Relaxed structures: MnFePtNi

In MnFePtNi, every Ni atom was replaced by Co or Pd. Each began in the structure of MnFePtNi, and the atoms and the lattice relaxed within its symmetry.

MnFePtNi (P4mm), spin-polarized, unstable to distortion according to a learned potential, relaxed in PBEsol (VASP) (doubtful):
{"group": "P4mm", "cell": {"a": 3.084, "c": 5.359}, "sites": [["Fe", "1a", 0, 0, 0.4888], ["Mn", "1a", 0, 0, 0.0092], ["Ni", "1b", 0.5, 0.5, 0.2572], ["Pt", "1b", 0.5, 0.5, 0.7448]]}

MnFePtPd (P4mm), spin-polarized, unstable to distortion according to a learned potential, relaxed in PBEsol (VASP):
{"group": "P4mm", "cell": {"a": 3.163, "c": 5.575}, "sites": [["Fe", "1a", 0, 0, 0.5104], ["Mn", "1a", 0, 0, 0.9919], ["Pd", "1b", 0.5, 0.5, 0.2536], ["Pt", "1b", 0.5, 0.5, 0.7441]]}

MnFePtPd (P4mm), held on the lattice of MnFePtNi, spin-polarized, relaxed in PBEsol (VASP):
{"group": "P4mm", "cell": {"a": 3.084, "c": 10.717}, "sites": [["Fe", "1a", 0, 0, 0.254], ["Fe", "1a", 0, 0, 0.7537], ["Mn", "1a", 0, 0, 0.4966], ["Mn", "1a", 0, 0, 0.9967], ["Pd", "1b", 0.5, 0.5, 0.1265], ["Pd", "1b", 0.5, 0.5, 0.6264], ["Pt", "1b", 0.5, 0.5, 0.3731], ["Pt", "1b", 0.5, 0.5, 0.873]]}
